Relaxed structures: ZrCo3Si2

One point defect at a time was put into ZrCo3Si2: Co vacancy; Co-on-Zr antisite; C interstitial. The perfect cell has 36 atoms. Its lattice was held, and the atoms relaxed.

ZrCo3Si2 (P6/mmm), relaxed in r2SCAN:
{"group": "P6/mmm", "cell": {"a": 4.965, "c": 3.534}, "sites": [["Co", "3g", 0, 0.5, 0.5], ["Si", "2c", "1/3", "2/3", 0], ["Zr", "1a", 0, 0, 0]]}

ZrCo3Si2 (P6/mmm), relaxed in r2SCAN+rVV10:
{"group": "P6/mmm", "cell": {"a": 4.952, "c": 3.53}, "sites": [["Co", "3g", 0, 0.5, 0.5], ["Si", "2c", "1/3", "2/3", 0], ["Zr", "1a", 0, 0, 0]]}

A neutral Co vacancy in ZrCo3Si2 (P6/mmm), 36-atom cell, relaxed in r2SCAN:
{"group": "C2/m", "cell": {"a": 14.895, "b": 8.599, "c": 8.638, "beta": 125.08}, "sites": [["Co", "2b", 0, 0.5, 0], ["Co", "4e", 0.25, 0.25, 0], ["Co", "4f", 0.25, 0.25, 0.5], ["Co", "4i", 0.1624, 0, 0.9877], ["Co", "4i", 0.1666, 0.5, 0.4977], ["Co", "8j", 0.0845, 0.2511, 0.0017], ["Co", "8j", 0.0848, 0.2504, 0.5039], ["Si", "8j", 0.0789, 0.1634, 0.7407], ["Si", "8j", 0.082, 0.3317, 0.2502], ["Si", "8j", 0.2495, 0.1627, 0.2479], ["Zr", "4i", 0.0832, 0.5, 0.7503], ["Zr", "4i", 0.0843, 0, 0.2478], ["Zr", "4i", 0.247, 0.5, 0.2452]]}

A neutral Co vacancy in ZrCo3Si2 (P6/mmm), 36-atom cell, relaxed in PBEsol:
{"group": "C2/m", "cell": {"a": 14.813, "b": 8.552, "c": 8.637, "beta": 124.87}, "sites": [["Co", "2b", 0, 0.5, 0], ["Co", "4e", 0.25, 0.25, 0], ["Co", "4f", 0.25, 0.25, 0.5], ["Co", "4i", 0.1631, 0, 0.9897], ["Co", "4i", 0.1666, 0.5, 0.4982], ["Co", "8j", 0.0844, 0.2503, 0.5031], ["Co", "8j", 0.0844, 0.251, 0.0012], ["Si", "8j", 0.0792, 0.1619, 0.7407], ["Si", "8j", 0.0821, 0.3318, 0.2502], ["Si", "8j", 0.2498, 0.1637, 0.2483], ["Zr", "4i", 0.0829, 0.5, 0.7496], ["Zr", "4i", 0.0843, 0, 0.2471], ["Zr", "4i", 0.2463, 0.5, 0.2443]]}

A neutral Co vacancy in ZrCo3Si2 (P6/mmm), 36-atom cell, relaxed in r2SCAN+rVV10:
{"group": "C2/m", "cell": {"a": 14.857, "b": 8.577, "c": 8.623, "beta": 125.05}, "sites": [["Co", "2c", 0, 0, 0.5], ["Co", "4e", 0.25, 0.25, 0], ["Co", "4f", 0.25, 0.25, 0.5], ["Co", "4i", 0.1626, 0.5, 0.4883], ["Co", "4i", 0.1664, 0, 0.9977], ["Co", "8j", 0.0845, 0.249, 0.5015], ["Co", "8j", 0.0847, 0.2499, 0.0036], ["Si", "8j", 0.079, 0.3371, 0.2407], ["Si", "8j", 0.0821, 0.1683, 0.7501], ["Si", "8j", 0.2496, 0.337, 0.748], ["Zr", "4i", 0.0832, 0, 0.2504], ["Zr", "4i", 0.0843, 0.5, 0.7476], ["Zr", "4i", 0.2469, 0, 0.7453]]}

A neutral Co-on-Zr antisite in ZrCo3Si2 (P6/mmm), 36-atom cell, spin-polarized, relaxed in r2SCAN:
{"group": "R-3m", "cell": {"a": 8.599, "c": 21.206}, "sites": [["Co", "3a", 0, 0, 0], ["Co", "18h", 0.0005, 0.5002, 0.0784], ["Co", "18h", 0.002, 0.501, 0.2486], ["Co", "18h", 0.0041, 0.502, 0.4201], ["Si", "18f", 0, 0.313, 0], ["Si", "18g", 0, 0.3267, 0.5], ["Zr", "3b", 0, 0, 0.5], ["Zr", "6c", 0, 0, 0.161], ["Zr", "6c", 0, 0, 0.3303]]}

A neutral Co-on-Zr antisite in ZrCo3Si2 (P6/mmm), 36-atom cell, spin-polarized, relaxed in PBEsol:
{"group": "R-3m", "cell": {"a": 8.552, "c": 21.259}, "sites": [["Co", "3a", 0, 0, 0], ["Co", "18h", 0.0006, 0.5003, 0.0783], ["Co", "18h", 0.0008, 0.5004, 0.2484], ["Co", "18h", 0.0037, 0.5019, 0.4198], ["Si", "18f", 0, 0.3121, 0], ["Si", "18g", 0, 0.3273, 0.5], ["Zr", "3b", 0, 0, 0.5], ["Zr", "6c", 0, 0, 0.1608], ["Zr", "6c", 0, 0, 0.3301]]}

A neutral Co-on-Zr antisite in ZrCo3Si2 (P6/mmm), 36-atom cell, spin-polarized, relaxed in r2SCAN+rVV10:
{"group": "R-3m", "cell": {"a": 8.577, "c": 21.178}, "sites": [["Co", "3a", 0, 0, 0], ["Co", "18h", 0.0007, 0.5003, 0.0784], ["Co", "18h", 0.0016, 0.5008, 0.2487], ["Co", "18h", 0.0042, 0.5021, 0.4201], ["Si", "18f", 0, 0.313, 0], ["Si", "18g", 0, 0.3267, 0.5], ["Zr", "3b", 0, 0, 0.5], ["Zr", "6c", 0, 0, 0.161], ["Zr", "6c", 0, 0, 0.3303]]}

A neutral C interstitial in ZrCo3Si2 (P6/mmm), 36-atom cell, relaxed in r2SCAN:
{"group": "C2", "cell": {"a": 14.895, "b": 8.599, "c": 8.638, "beta": 125.08}, "sites": [["C", "2b", 0, 0.8456, 0.5], ["Co", "2a", 0, 0.9171, 0], ["Co", "2b", 0, 0.4184, 0.5], ["Co", "4c", 0.0804, 0.6705, 0.4993], ["Co", "4c", 0.0827, 0.6643, 0.9989], ["Co", "4c", 0.0831, 0.1681, 0.0026], ["Co", "4c", 0.0868, 0.178, 0.5014], ["Co", "4c", 0.1634, 0.9167, 0.4996], ["Co", "4c", 0.1655, 0.4149, 0.001], ["Co", "4c", 0.2473, 0.6637, 0.4974], ["Co", "4c", 0.2488, 0.6663, 0.9957], ["Si", "4c", 0.0828, 0.0845, 0.2512], ["Si", "4c", 0.0832, 0.2476, 0.7511], ["Si", "4c", 0.084, 0.7492, 0.2474], ["Si", "4c", 0.0844, 0.5754, 0.7532], ["Si", "4c", 0.248, 0.2482, 0.2506], ["Si", "4c", 0.2492, 0.0834, 0.7514], ["Zr", "4c", 0.0843, 0.4162, 0.2507], ["Zr", "4c", 0.0953, 0.9147, 0.7856], ["Zr", "4c", 0.2498, 0.4157, 0.7478]]}

A neutral C interstitial in ZrCo3Si2 (P6/mmm), 36-atom cell, relaxed in PBEsol:
{"group": "C2", "cell": {"a": 14.813, "b": 8.552, "c": 8.637, "beta": 124.87}, "sites": [["C", "2b", 0, 0.8483, 0.5], ["Co", "2a", 0, 0.9169, 0], ["Co", "2b", 0, 0.4182, 0.5], ["Co", "4c", 0.0804, 0.6692, 0.4993], ["Co", "4c", 0.0827, 0.6641, 0.999], ["Co", "4c", 0.0831, 0.1679, 0.0023], ["Co", "4c", 0.0865, 0.1787, 0.501], ["Co", "4c", 0.1582, 0.9169, 0.4997], ["Co", "4c", 0.1656, 0.4149, 0.0015], ["Co", "4c", 0.2474, 0.6631, 0.4976], ["Co", "4c", 0.2489, 0.6661, 0.996], ["Si", "4c", 0.0828, 0.0843, 0.2511], ["Si", "4c", 0.0835, 0.248, 0.7515], ["Si", "4c", 0.0841, 0.7491, 0.2479], ["Si", "4c", 0.0844, 0.5757, 0.753], ["Si", "4c", 0.2482, 0.248, 0.2509], ["Si", "4c", 0.2492, 0.0836, 0.7512], ["Zr", "4c", 0.0842, 0.4164, 0.2508], ["Zr", "4c", 0.0961, 0.9142, 0.7881], ["Zr", "4c", 0.2496, 0.4159, 0.7478]]}

A neutral C interstitial in ZrCo3Si2 (P6/mmm), 36-atom cell, relaxed in r2SCAN+rVV10:
{"group": "C2", "cell": {"a": 14.857, "b": 8.577, "c": 8.623, "beta": 125.05}, "sites": [["C", "2a", 0, 0.013, 0], ["Co", "2a", 0, 0.585, 0], ["Co", "2b", 0, 0.0837, 0.5], ["Co", "4c", 0.0805, 0.8368, 0.9993], ["Co", "4c", 0.0827, 0.8309, 0.499], ["Co", "4c", 0.0831, 0.3348, 0.5026], ["Co", "4c", 0.0867, 0.3444, 0.0013], ["Co", "4c", 0.1627, 0.0834, 0.9996], ["Co", "4c", 0.1655, 0.5816, 0.5009], ["Co", "4c", 0.2474, 0.8303, 0.9975], ["Co", "4c", 0.2488, 0.833, 0.4958], ["Si", "4c", 0.0827, 0.2511, 0.7512], ["Si", "4c", 0.0832, 0.4143, 0.2511], ["Si", "4c", 0.0839, 0.9159, 0.7475], ["Si", "4c", 0.0844, 0.7422, 0.2531], ["Si", "4c", 0.248, 0.4149, 0.7506], ["Si", "4c", 0.2492, 0.25, 0.2513], ["Zr", "4c", 0.0842, 0.5829, 0.7507], ["Zr", "4c", 0.0956, 0.0815, 0.2863], ["Zr", "4c", 0.2497, 0.5824, 0.2476]]}
